Relaxed structures: Nb6WPt

In Nb6WPt, every Nb atom was replaced by V, Zr or Ta. Each began in the structure of Nb6WPt, and the atoms and the lattice relaxed within its symmetry.

Nb6WPt (I4/mmm), relaxed in r2SCAN-L (VASP):
{"group": "I4/mmm", "cell": {"a": 4.622, "c": 13.099}, "sites": [["Nb", "4e", 0, 0, 0.2471], ["Nb", "8g", 0, 0.5, 0.124], ["Pt", "2b", 0, 0, 0.5], ["W", "2a", 0, 0, 0]]}

Nb6WPt (I4/mmm), relaxed in r2SCAN+D3(BJ)+SOC (our DFT code):
{"group": "I4/mmm", "cell": {"a": 4.586, "c": 12.987}, "sites": [["Nb", "4e", 0, 0, 0.2473], ["Nb", "8g", 0, 0.5, 0.124], ["Pt", "2b", 0, 0, 0.5], ["W", "2a", 0, 0, 0]]}

Nb6WPt (I4/mmm), relaxed in HSE06 (our DFT code):
{"group": "I4/mmm", "cell": {"a": 4.589, "c": 13.034}, "sites": [["Nb", "4e", 0, 0, 0.2468], ["Nb", "8g", 0, 0.5, 0.1239], ["Pt", "2b", 0, 0, 0.5], ["W", "2a", 0, 0, 0]]}

Zr6WPt (I4/mmm), relaxed in PBEsol (our DFT code):
{"group": "I4/mmm", "cell": {"a": 4.665, "c": 14.689}, "sites": [["Pt", "2b", 0, 0, 0.5], ["W", "2a", 0, 0, 0], ["Zr", "4e", 0, 0, 0.2443], ["Zr", "8g", 0, 0.5, 0.1116]]}

Zr6WPt (I4/mmm), relaxed in r2SCAN-L (VASP):
{"group": "I4/mmm", "cell": {"a": 4.722, "c": 14.983}, "sites": [["Pt", "2b", 0, 0, 0.5], ["W", "2a", 0, 0, 0], ["Zr", "4e", 0, 0, 0.2437], ["Zr", "8g", 0, 0.5, 0.1108]]}

Zr6WPt (I4/mmm), relaxed in r2SCAN+D3(BJ)+SOC (our DFT code):
{"group": "I4/mmm", "cell": {"a": 4.689, "c": 14.8}, "sites": [["Pt", "2b", 0, 0, 0.5], ["W", "2a", 0, 0, 0], ["Zr", "4e", 0, 0, 0.2434], ["Zr", "8g", 0, 0.5, 0.1112]]}

Zr6WPt (I4/mmm), relaxed in HSE06 (our DFT code):
{"group": "I4/mmm", "cell": {"a": 4.685, "c": 15.055}, "sites": [["Pt", "2b", 0, 0, 0.5], ["W", "2a", 0, 0, 0], ["Zr", "4e", 0, 0, 0.2428], ["Zr", "8g", 0, 0.5, 0.11]]}

Ta6WPt (I4/mmm), relaxed in PBEsol (our DFT code):
{"group": "I4/mmm", "cell": {"a": 4.555, "c": 13.102}, "sites": [["Pt", "2b", 0, 0, 0.5], ["Ta", "4e", 0, 0, 0.2475], ["Ta", "8g", 0, 0.5, 0.1233], ["W", "2a", 0, 0, 0]]}

Ta6WPt (I4/mmm), relaxed in r2SCAN-L (VASP):
{"group": "I4/mmm", "cell": {"a": 4.589, "c": 13.297}, "sites": [["Pt", "2b", 0, 0, 0.5], ["Ta", "4e", 0, 0, 0.2477], ["Ta", "8g", 0, 0.5, 0.123], ["W", "2a", 0, 0, 0]]}

Ta6WPt (I4/mmm), relaxed in r2SCAN+D3(BJ)+SOC (our DFT code):
{"group": "I4/mmm", "cell": {"a": 4.554, "c": 13.155}, "sites": [["Pt", "2b", 0, 0, 0.5], ["Ta", "4e", 0, 0, 0.2478], ["Ta", "8g", 0, 0.5, 0.1231], ["W", "2a", 0, 0, 0]]}

Ta6WPt (I4/mmm), relaxed in HSE06 (our DFT code):
{"group": "I4/mmm", "cell": {"a": 4.562, "c": 13.293}, "sites": [["Pt", "2b", 0, 0, 0.5], ["Ta", "4e", 0, 0, 0.2477], ["Ta", "8g", 0, 0.5, 0.1226], ["W", "2a", 0, 0, 0]]}

Zr6WPt (I4/mmm), held on the lattice of Nb6WPt, relaxed in r2SCAN (our DFT code):
{"group": "I4/mmm", "cell": {"a": 4.609, "c": 13.065}, "sites": [["Pt", "2b", 0, 0, 0.5], ["W", "2a", 0, 0, 0], ["Zr", "4e", 0, 0, 0.2463], ["Zr", "8g", 0, 0.5, 0.1171]]}

Zr6WPt (I4/mmm), held on the lattice of Nb6WPt, relaxed in PBEsol (our DFT code):
{"group": "I4/mmm", "cell": {"a": 4.576, "c": 12.949}, "sites": [["Pt", "2b", 0, 0, 0.5], ["W", "2a", 0, 0, 0], ["Zr", "4e", 0, 0, 0.2475], ["Zr", "8g", 0, 0.5, 0.118]]}

Zr6WPt (I4/mmm), held on the lattice of Nb6WPt, relaxed in r2SCAN-L (VASP):
{"group": "I4/mmm", "cell": {"a": 4.622, "c": 13.098}, "sites": [["Pt", "2b", 0, 0, 0.5], ["W", "2a", 0, 0, 0], ["Zr", "4e", 0, 0, 0.2464], ["Zr", "8g", 0, 0.5, 0.1172]]}

Zr6WPt (I4/mmm), held on the lattice of Nb6WPt, relaxed in r2SCAN+D3(BJ)+SOC (our DFT code):
{"group": "I4/mmm", "cell": {"a": 4.586, "c": 12.988}, "sites": [["Pt", "2b", 0, 0, 0.5], ["W", "2a", 0, 0, 0], ["Zr", "4e", 0, 0, 0.2467], ["Zr", "8g", 0, 0.5, 0.1175]]}

Zr6WPt (I4/mmm), held on the lattice of Nb6WPt, relaxed in HSE06 (our DFT code):
{"group": "I4/mmm", "cell": {"a": 4.59, "c": 13.03}, "sites": [["Pt", "2b", 0, 0, 0.5], ["W", "2a", 0, 0, 0], ["Zr", "4e", 0, 0, 0.2453], ["Zr", "8g", 0, 0.5, 0.1166]]}
